Relaxed structures: HfSi3O8

In HfSi3O8, one O atom in 16 (site 1 of 4) was replaced by N or F. All runs used one cell of 24 atoms, in which the atoms and the lattice relaxed.

HfSi3O8 (C2), relaxed in PBEsol (Quantum ESPRESSO):
{"group": "C2", "cell": {"a": 7.48, "b": 7.627, "c": 7.527, "beta": 90.07}, "sites": [["Hf", "2b", 0, 0.729, 0.5], ["O", "4c", 0.0723, 0.8614, 0.2923], ["O", "4c", 0.1113, 0.3996, 0.867], ["O", "4c", 0.1413, 0.1516, 0.1068], ["O", "4c", 0.1952, 0.5865, 0.5865], ["Si", "2a", 0, 0.2736, 0], ["Si", "4c", 0.2252, 0.9996, 0.2325]]}

N substituting for O (site 1 of 4) in HfSi3O8 (C2), 1 in 16, spin-polarized, relaxed in PBEsol (Quantum ESPRESSO):
24
Lattice="7.6503 0.0332 0.0319 -0.035 -7.4537 0.0002 -3.8761 -3.7437 -7.6429" pbc="T T T"
O -3.063 -10.379 -6.891
O 0.844 -6.576 -6.943
O 2.668 -8.49 -6.595
O -1.147 -4.8 -6.556
Si 1.877 -7.252 -5.887
Si -1.941 -3.558 -5.87
O -0.932 -9.883 -5.36
O 2.977 -6.2 -5.326
N 0.976 -7.736 -4.521
O 4.975 -4.085 -4.5
Hf 3.966 -5.566 -3.784
Hf 0.067 -1.889 -3.767
O 5.114 -6.963 -3.111
O 1.299 -3.225 -3.109
O 2.954 -5.031 -2.221
O -0.95 -1.408 -2.176
Si 1.895 -3.9 -1.751
Si 5.674 -7.62 -1.729
O 6.464 -6.462 -0.91
O 0.683 -4.567 -0.901
O 2.64 -2.735 -0.901
O 4.444 -0.734 -0.874
Si 7.463 -5.583 0.012
Si 3.642 -1.839 0.001

F substituting for O (site 1 of 4) in HfSi3O8 (C2), 1 in 16, relaxed in PBEsol (Quantum ESPRESSO):
24
Lattice="7.7863 -0.0249 -0.0412 0.0283 -7.0871 -0.0575 -3.8378 -3.5943 -7.9109" pbc="T T T"
Si -0.05 -5.303 -7.807
O -2.731 -9.755 -7.389
O 3.274 -7.789 -7.13
O 1.037 -6.276 -7.073
O -0.828 -4.405 -6.712
Si 2.062 -7.197 -6.261
Si -1.987 -3.425 -6.116
F 1.2 -8.515 -5.766
O 4.733 -4.348 -5.324
O -1.325 -2.342 -5.12
O 2.591 -6.521 -4.911
Hf 3.953 -5.474 -3.976
Hf -0.036 -1.752 -3.783
O 5.312 -6.579 -3.174
O 1.614 -2.523 -3.104
O 3.183 -4.526 -2.489
O -0.934 -1.337 -2.12
Si 2.081 -3.494 -1.895
Si 5.879 -7.248 -1.803
O 0.792 -4.33 -1.348
O 6.633 -6.12 -0.91
O 4.581 -0.727 -0.903
O 2.719 -2.64 -0.669
Si 0.034 -5.208 -0.224
